Zr4Mn2C (Fd-3m)

The starting structure is that of Zr4Os2C (Fd-3m), with Os replaced by Mn.

Method
VASP relaxed the atoms and the lattice in PBE, with PBE PAW potentials (C, Mn_pv, Zr_sv), a 520 eV cutoff, Gaussian smearing of 0.1 eV and 4×4×4 k-points along the computed cell's own vectors. The spins are collinear and spin–orbit coupling is left out, so no moment has an orbital part. An atom's moment is the part within a sphere round it, so the atoms' moments needn't add up to the cell's. In a test, such moments on V to Ni lay typically 0.2 to 0.4 μB from measured ordered moments. In a test, a search of spin orders like the one below ended with antiparallel spins for three in four known antiferromagnets, and with parallel ones for seven in eight ferromagnets.

Computing times, on virtual CPUs of a shared Intel Xeon server
Method | k-points | Work | Runs | Total CPU time
PBE (VASP) | 4×4×4 | 1 cell of 28 atoms, relaxed | 5 | 4.5 h
A total includes any relaxation, mostly from another method's geometry, and further runs for band edges, spin states, other properties or references, whose cells and meshes can differ.

The PBE formation energy is against the pure elements, each relaxed by the same method, and has no fitted corrections. In a test on known compounds, such values lay typically 0.05 eV per atom from measured enthalpies, and over 0.18 in one case of ten. It doesn't show whether the crystal is stable against other compounds.

Structure
The crystal is cubic (Fd-3m). Its 28-atom cell in extended XYZ format, in Å:
28
Lattice="0 6.2053 6.2053 6.2053 0 6.2053 6.2053 6.2053 0" pbc="T T T"
C 7.757 4.654 4.654
C 4.654 7.757 4.654
C 4.654 4.654 7.757
C 7.757 7.757 7.757
Mn 11.389 7.227 7.227
Mn 7.227 11.389 7.227
Mn 7.227 7.227 11.389
Mn 11.389 11.389 11.389
Mn 4.124 2.081 2.081
Mn 2.081 4.124 2.081
Mn 2.081 2.081 4.124
Mn 4.124 4.124 4.124
Zr 1.551 4.654 4.654
Zr 4.654 1.551 4.654
Zr 4.654 4.654 1.551
Zr 1.551 1.551 1.551
Zr 6.205 6.205 3.901
Zr 6.205 6.205 8.51
Zr 6.205 3.901 6.205
Zr 6.205 8.51 6.205
Zr 3.901 6.205 6.205
Zr 8.51 6.205 6.205
Zr 9.308 9.308 11.613
Zr 9.308 9.308 7.003
Zr 9.308 11.613 9.308
Zr 9.308 7.003 9.308
Zr 11.613 9.308 9.308
Zr 7.003 9.308 9.308

Spin moments in μB, in the same order of atoms:
PBE: 0.05 0.05 0.05 0.05 2.38 2.38 2.38 2.38 2.38 2.38 2.38 2.38 −0.44 −0.44 −0.44 −0.44 −0.24 −0.24 −0.24 −0.24 −0.24 −0.24 −0.24 −0.24 −0.24 −0.24 −0.24 −0.24

Results
Property | Method and value
Net spin moment of the 28-atom cell | PBE gives 12.98 μB
Formation energy | PBE gives −0.257 eV/atom
Volume | PBE gives 17.07 Å³ per atom

In PBE the state given has antiparallel spins that don't cancel, and no gap or one of under 0.1 eV. Its spins started with sizes of 4 μB on Mn. The crystal was first relaxed from a start with parallel spins, and two other patterns of signs were then tried at that geometry. The first state is the one given. The nearest other had antiparallel spins that cancel, and lay 47 meV per atom of Mn above it. An order that wasn't tried may lie lower. The relaxation kept the symmetry of the atoms and their starting spins. Any distortions of under 0.02 Å were then averaged out.